Relaxed structures: HgAsP

In HgAsP, every Hg atom was replaced by Zn or Cd. Each began in the structure of HgAsP, and the atoms and the lattice relaxed within its symmetry.

HgAsP (R3m), relaxed in PBEsol (our DFT code):
{"group": "R3m", "cell": {"a": 3.39, "c": 21.504}, "sites": [["As", "3a", 0, 0, 0.2052], ["Hg", "3a", 0, 0, 0.0098], ["P", "3a", 0, 0, 0.4766]]}

HgAsP (started in R3m), relaxed in vdW-DF3-opt2 (Quantum ESPRESSO):
{"group": "Cm", "cell": {"a": 5.973, "b": 3.449, "c": 7.597, "beta": 105.23}, "sites": [["As", "2a", 0.2951, 0.5, 0.4128], ["Hg", "2a", 0.4904, 0.5, 0.998], ["P", "2a", 0.0227, 0.5, 0.5952]]}

ZnAsP (Cm), relaxed in vdW-DF3-opt2 (Quantum ESPRESSO):
{"group": "Cm", "cell": {"a": 6.074, "b": 3.493, "c": 5.429, "beta": 111.08}, "sites": [["As", "2a", 0.2793, 0.5, 0.3602], ["P", "2a", 0.0402, 0.5, 0.6556], ["Zn", "2a", 0.4888, 0.5, 0.9901]]}

ZnAsP (Cm), relaxed in r2SCAN (VASP):
{"group": "Cm", "cell": {"a": 6.046, "b": 3.477, "c": 5.393, "beta": 111.02}, "sites": [["As", "2a", 0.2789, 0.5, 0.361], ["P", "2a", 0.039, 0.5, 0.654], ["Zn", "2a", 0.4904, 0.5, 0.991]]}

CdAsP (started in P3m1), relaxed in vdW-DF3-opt2 (Quantum ESPRESSO):
{"group": "Cm", "cell": {"a": 6.31, "b": 3.643, "c": 5.425, "beta": 90.01}, "sites": [["As", "2a", 0.2694, 0.5, 0.3834], ["Cd", "2a", 0.1028, 0, 0.99], ["P", "2a", 0.4361, 0, 0.6326]]}

CdAsP (started in P3m1), relaxed in r2SCAN (VASP):
{"group": "Cm", "cell": {"a": 6.295, "b": 3.635, "c": 5.349, "beta": 90.0}, "sites": [["As", "2a", 0.2306, 0, 0.6173], ["Cd", "2a", 0.3971, 0.5, 0.0095], ["P", "2a", 0.064, 0.5, 0.3671]]}

ZnAsP (Cm), held on the lattice of HgAsP, relaxed in PBEsol (our DFT code):
{"group": "Cm", "cell": {"a": 5.88, "b": 3.396, "c": 7.352, "beta": 105.13}, "sites": [["As", "2a", 0.2032, 0, 0.5743], ["P", "2a", 0.4744, 0, 0.3838], ["Zn", "2a", 0.0141, 0, 0.0359]]}

ZnAsP (Cm), held on the lattice of HgAsP, relaxed in r2SCAN (VASP):
{"group": "Cm", "cell": {"a": 5.944, "b": 3.431, "c": 7.936, "beta": 104.57}, "sites": [["As", "2a", 0.3176, 0.5, 0.4283], ["P", "2a", 0.0418, 0.5, 0.5993], ["Zn", "2a", 0.4489, 0.5, 0.9784]]}
